Relaxed structures: MnPd2O6

In MnPd2O6, a fraction x of the Pd atoms was replaced by Pt. Every composition used one cell of 9 atoms with 2 of these sites, and the atoms and the lattice relaxed.

MnPd2O6 (P-31m), spin-polarized, relaxed in rev-vdW-DF2 (VASP):
{"group": "P-31m", "cell": {"a": 5.208, "c": 4.296}, "sites": [["Mn", "1a", 0, 0, 0], ["O", "6k", 0, 0.3201, 0.2246], ["Pd", "2c", "1/3", "2/3", 0]]}

MnPdPtO6 (P312), spin-polarized, relaxed in rev-vdW-DF2 (VASP):
{"group": "P312", "cell": {"a": 5.257, "c": 4.267}, "sites": [["Mn", "1a", 0, 0, 0], ["O", "6l", 0.3205, 0.0001, 0.2235], ["Pd", "1e", "2/3", "1/3", 0], ["Pt", "1c", "1/3", "2/3", 0]]}

MnPt2O6 (P-31m), spin-polarized, relaxed in rev-vdW-DF2 (VASP):
{"group": "P-31m", "cell": {"a": 5.305, "c": 4.232}, "sites": [["Mn", "1a", 0, 0, 0], ["O", "6k", 0, 0.3209, 0.2225], ["Pt", "2c", "1/3", "2/3", 0]]}
